Relaxed structures: Ge

Biaxial strain was applied to pure Ge in the (001) plane. Positive strain is tensile. The atoms and the rest of the lattice relaxed, so that the only stress is the imposed one.

Ge (P43212), relaxed in r2SCAN+rVV10 (VASP):
{"group": "P4_32_12", "cell": {"a": 5.944, "c": 7.039}, "sites": [["Ge", "4a", 0.0853, 0.0853, 0], ["Ge", "8b", 0.1275, 0.6703, 0.9973]]}

Ge (P43212), -0.5% biaxial strain in the (001) plane, relaxed in HSE06 (VASP):
{"group": "P4_32_12", "cell": {"a": 5.906, "c": 7.077}, "sites": [["Ge", "4a", 0.0853, 0.0853, 0], ["Ge", "8b", 0.1288, 0.6689, 0.9978]]}

Ge (P43212), -0.5% biaxial strain in the (001) plane, relaxed in PBEsol (GPAW):
{"group": "P4_32_12", "cell": {"a": 5.908, "c": 6.982}, "sites": [["Ge", "4a", 0.089, 0.089, 0], ["Ge", "8b", 0.1314, 0.6716, 0.0085]]}

Ge (P43212), -0.5% biaxial strain in the (001) plane, relaxed in r2SCAN (VASP):
{"group": "P4_32_12", "cell": {"a": 5.925, "c": 7.094}, "sites": [["Ge", "4a", 0.0842, 0.0842, 0], ["Ge", "8b", 0.1278, 0.6689, 0.9949]]}

Ge (P43212), -0.5% biaxial strain in the (001) plane, relaxed in r2SCAN+rVV10 (VASP):
{"group": "P4_32_12", "cell": {"a": 5.915, "c": 7.061}, "sites": [["Ge", "4a", 0.0853, 0.0853, 0], ["Ge", "8b", 0.1278, 0.6697, 0.9972]]}

Ge (P43212), +0.5% biaxial strain in the (001) plane, relaxed in HSE06 (VASP):
{"group": "P4_32_12", "cell": {"a": 5.966, "c": 7.019}, "sites": [["Ge", "4a", 0.0855, 0.0855, 0], ["Ge", "8b", 0.1281, 0.6704, 0.9984]]}

Ge (P43212), +0.5% biaxial strain in the (001) plane, relaxed in PBEsol (GPAW):
{"group": "P4_32_12", "cell": {"a": 5.967, "c": 6.933}, "sites": [["Ge", "4a", 0.0889, 0.0889, 0], ["Ge", "8b", 0.1304, 0.6729, 0.0086]]}

Ge (P43212), +0.5% biaxial strain in the (001) plane, relaxed in r2SCAN (VASP):
{"group": "P4_32_12", "cell": {"a": 5.984, "c": 7.051}, "sites": [["Ge", "4a", 0.0842, 0.0842, 0], ["Ge", "8b", 0.1271, 0.6699, 0.9952]]}

Ge (P43212), +0.5% biaxial strain in the (001) plane, relaxed in r2SCAN+rVV10 (VASP):
{"group": "P4_32_12", "cell": {"a": 5.974, "c": 7.018}, "sites": [["Ge", "4a", 0.0853, 0.0853, 0], ["Ge", "8b", 0.1272, 0.6708, 0.9974]]}

Ge (P43212), +1% biaxial strain in the (001) plane, relaxed in HSE06 (VASP):
{"group": "P4_32_12", "cell": {"a": 5.995, "c": 6.992}, "sites": [["Ge", "4a", 0.0856, 0.0856, 0], ["Ge", "8b", 0.1277, 0.671, 0.9986]]}

Ge (P43212), +1% biaxial strain in the (001) plane, relaxed in PBEsol (GPAW):
{"group": "P4_32_12", "cell": {"a": 5.997, "c": 6.908}, "sites": [["Ge", "4a", 0.0888, 0.0888, 0], ["Ge", "8b", 0.13, 0.6735, 0.0086]]}

Ge (P43212), +1% biaxial strain in the (001) plane, relaxed in r2SCAN (VASP):
{"group": "P4_32_12", "cell": {"a": 6.014, "c": 7.033}, "sites": [["Ge", "4a", 0.0841, 0.0841, 0], ["Ge", "8b", 0.1269, 0.6703, 0.9952]]}

Ge (P43212), +1% biaxial strain in the (001) plane, relaxed in r2SCAN+rVV10 (VASP):
{"group": "P4_32_12", "cell": {"a": 6.004, "c": 6.996}, "sites": [["Ge", "4a", 0.0853, 0.0853, 0], ["Ge", "8b", 0.127, 0.6713, 0.9976]]}

Ge (P43212), +1% biaxial strain in the (001) plane, other dimensions held, relaxed in HSE06 (VASP):
{"group": "P4_32_12", "cell": {"a": 5.995, "c": 7.048}, "sites": [["Ge", "4a", 0.0849, 0.0849, 0], ["Ge", "8b", 0.1278, 0.6701, 0.9968]]}

Ge (P43212), +1% biaxial strain in the (001) plane, other dimensions held, relaxed in PBEsol (GPAW):
{"group": "P4_32_12", "cell": {"a": 5.997, "c": 6.957}, "sites": [["Ge", "4a", 0.0881, 0.0881, 0], ["Ge", "8b", 0.13, 0.6726, 0.0068]]}

Ge (P43212), +1% biaxial strain in the (001) plane, other dimensions held, relaxed in r2SCAN (VASP):
{"group": "P4_32_12", "cell": {"a": 6.014, "c": 7.085}, "sites": [["Ge", "4a", 0.0835, 0.0835, 0], ["Ge", "8b", 0.1268, 0.6695, 0.9932]]}

Ge (P43212), +1% biaxial strain in the (001) plane, other dimensions held, relaxed in r2SCAN+rVV10 (VASP):
{"group": "P4_32_12", "cell": {"a": 6.004, "c": 7.039}, "sites": [["Ge", "4a", 0.0848, 0.0848, 0], ["Ge", "8b", 0.127, 0.6707, 0.9962]]}
